Relaxed structures: Hf2SiGeO8

In Hf2SiGeO8, every Hf atom was replaced by Ti, Zr or Sn. Each began in the structure of Hf2SiGeO8, and the atoms and the lattice relaxed within its symmetry.

Hf2SiGeO8 (I-4m2), relaxed in r2SCAN (VASP):
{"group": "I-4m2", "cell": {"a": 6.607, "c": 6.108}, "sites": [["Ge", "2b", 0, 0, 0.5], ["Hf", "2a", 0, 0, 0], ["Hf", "2c", 0, 0.5, 0.25], ["O", "8i", 0, 0.1896, 0.3035], ["O", "8i", 0, 0.3161, 0.9285], ["Si", "2d", 0, 0.5, 0.75]]}

Ti2SiGeO8 (I-4m2), relaxed in r2SCAN (VASP):
{"group": "I-4m2", "cell": {"a": 6.317, "c": 6.084}, "sites": [["Ge", "2b", 0, 0, 0.5], ["O", "8i", 0, 0.1961, 0.3012], ["O", "8i", 0, 0.3091, 0.9299], ["Si", "2d", 0, 0.5, 0.75], ["Ti", "2a", 0, 0, 0], ["Ti", "2c", 0, 0.5, 0.25]]}

Ti2SiGeO8 (I-4m2), held on the lattice of Hf2SiGeO8, relaxed in r2SCAN (VASP):
{"group": "I-4m2", "cell": {"a": 6.607, "c": 6.108}, "sites": [["Ge", "2b", 0, 0, 0.5], ["O", "8i", 0, 0.191, 0.2972], ["O", "8i", 0, 0.3154, 0.9331], ["Si", "2d", 0, 0.5, 0.75], ["Ti", "2a", 0, 0, 0], ["Ti", "2c", 0, 0.5, 0.25]]}

Ti2SiGeO8 (I-4m2), held on the lattice of Hf2SiGeO8, relaxed in PBEsol (VASP):
{"group": "I-4m2", "cell": {"a": 6.61, "c": 6.098}, "sites": [["Ge", "2b", 0, 0, 0.5], ["O", "8i", 0, 0.1901, 0.2946], ["O", "8i", 0, 0.3158, 0.936], ["Si", "2d", 0, 0.5, 0.75], ["Ti", "2a", 0, 0, 0], ["Ti", "2c", 0, 0.5, 0.25]]}

Ti2SiGeO8 (I-4m2), held on the lattice of Hf2SiGeO8, relaxed in HSE06 (VASP):
{"group": "I-4m2", "cell": {"a": 6.607, "c": 6.086}, "sites": [["Ge", "2b", 0, 0, 0.5], ["O", "8i", 0, 0.1898, 0.2965], ["O", "8i", 0, 0.3164, 0.9346], ["Si", "2d", 0, 0.5, 0.75], ["Ti", "2a", 0, 0, 0], ["Ti", "2c", 0, 0.5, 0.25]]}
